Mg2MoWSe8 (P2)

Mg2MoWSe8 was derived from MgMoO4 (P2/c) by replacing O by Se, then replacing 50% of the Mo by W in an ordered pattern.

Method
The geometry is from r2SCAN (VASP, 450 eV cutoff) under symmetry constraints. Single-point runs followed with the hybrid HSE06 (VASP). Values from PBEsol (VASP) and the machine-learned potential PET-OMAD-S follow a separate relaxation.

Computing times, on virtual CPUs of a shared AMD EPYC server
Method | k-points | One run
r2SCAN (VASP) | 5×4×5 | not given
r2SCAN (GPAW) | 5×4×5 | 5.2 min on 8 CPUs
PBEsol (VASP) | 5×4×5 | not given
TM (VASP) | 5×4×5 | not given
TPSS (VASP) | 5×4×5 | not given
HSE06 (VASP) | 6×4×6 | not given
PET-OMAD-S | n/a | under 1 s on 1 CPU
One run is the wall time to compute the 12-atom cell from scratch, at fixed geometry with those k-points, plus any analysis of its bands, orbitals and charges, which differs between methods. HSE06 (VASP) takes its exact exchange from every second k-point along each axis.

HSE06 tends to make a metal's bands too wide and its moments too large, so a GGA is often nearer to measurement. The density of states is a broadened average over interpolated bands, and can be 20% or more from the value at the Fermi level itself.

Structure
{"space_group": "P2 (No. 3)", "abc_angstrom": [5.898, 7.62, 6.305], "angles": [90, 90.23, 90], "sites": [["Se", "2e", 0.7644, 0.1234, 0.1427], ["Se", "2e", 0.2406, 0.8779, 0.3555], ["Se", "2e", 0.2748, 0.4067, 0.3206], ["Se", "2e", 0.7274, 0.5936, 0.1813], ["Mg", "1b", 0, 0.1733, 0.5], ["Mg", "1a", 0, 0.8262, 0], ["W", "1d", 0.5, 0.6732, 0.5], ["Mo", "1c", 0.5, 0.3242, 0]]}

Properties
Formation energy (eV/atom): r2SCAN gives −0.548, PBEsol gives −0.428, PET-OMAD-S gives −0.442
Volume per atom (Å³): r2SCAN gives 23.61, PBEsol gives 22.95, PET-OMAD-S gives 22.95
Bulk modulus (GPa): PET-OMAD-S gives 53
Density of states within 0.4 eV of E_F (states/eV per atom): r2SCAN gives 0.30, HSE06 gives 0.16, PBEsol gives 0.39

It has no band gap in r2SCAN, and the states at the Fermi level are mainly Se p and Mo d. It has none in HSE06 either.

Stability
At 0 K, PET-OMAD-S finds no imaginary vibration in a supercell of 48 atoms.